Relaxed structures: HfZr3N2

In HfZr3N2, every Zr atom was replaced by Ti or V. Each began in the structure of HfZr3N2, and the atoms and the lattice relaxed within its symmetry.

HfZr3N2 (Amm2), relaxed in r2SCAN+rVV10:
{"group": "Amm2", "cell": {"a": 3.283, "b": 7.643, "c": 7.573}, "sites": [["Hf", "2a", 0, 0, 0.7033], ["N", "2a", 0, 0, 0.9972], ["N", "2b", 0.5, 0, 0.5045], ["Zr", "2a", 0, 0, 0.2955], ["Zr", "4e", 0.5, 0.2039, 0.9997]]}

HfTi3N2 (Amm2), relaxed in r2SCAN+rVV10:
{"group": "Amm2", "cell": {"a": 3.079, "b": 6.979, "c": 7.244}, "sites": [["Hf", "2a", 0, 0, 0.707], ["N", "2a", 0, 0, 0.0088], ["N", "2b", 0.5, 0, 0.4882], ["Ti", "2a", 0, 0, 0.2953], ["Ti", "4e", 0.5, 0.2011, 0.0004]]}

HfV3N2 (Amm2), unstable to distortion according to a learned potential, relaxed in PBEsol:
{"group": "Amm2", "cell": {"a": 2.95, "b": 6.566, "c": 7.132}, "sites": [["Hf", "2a", 0, 0, 0.7109], ["N", "2a", 0, 0, 0.0161], ["N", "2b", 0.5, 0, 0.4817], ["V", "2a", 0, 0, 0.2928], ["V", "4e", 0.5, 0.2022, 0.9992]]}

HfV3N2 (Amm2), unstable to distortion according to a learned potential, relaxed in r2SCAN+rVV10:
{"group": "Amm2", "cell": {"a": 2.967, "b": 6.587, "c": 7.146}, "sites": [["Hf", "2a", 0, 0, 0.7119], ["N", "2a", 0, 0, 0.0169], ["N", "2b", 0.5, 0, 0.4823], ["V", "2a", 0, 0, 0.2924], ["V", "4e", 0.5, 0.2031, 0.9982]]}

HfV3N2 (Amm2), held on the lattice of HfZr3N2, spin-polarized, relaxed in r2SCAN (doubtful):
{"group": "Amm2", "cell": {"a": 3.29, "b": 7.661, "c": 7.592}, "sites": [["Hf", "2a", 0, 0, 0.6925], ["N", "2a", 0, 0, 0.0046], ["N", "2b", 0.5, 0, 0.4984], ["V", "2a", 0, 0, 0.294], ["V", "4e", 0.5, 0.1684, 0.0053]]}

HfV3N2 (Amm2), held on the lattice of HfZr3N2, spin-polarized, relaxed in PBEsol:
{"group": "Amm2", "cell": {"a": 3.262, "b": 7.599, "c": 7.537}, "sites": [["Hf", "2a", 0, 0, 0.6906], ["N", "2a", 0, 0, 0.0105], ["N", "2b", 0.5, 0, 0.4879], ["V", "2a", 0, 0, 0.2981], ["V", "4e", 0.5, 0.1645, 0.0064]]}
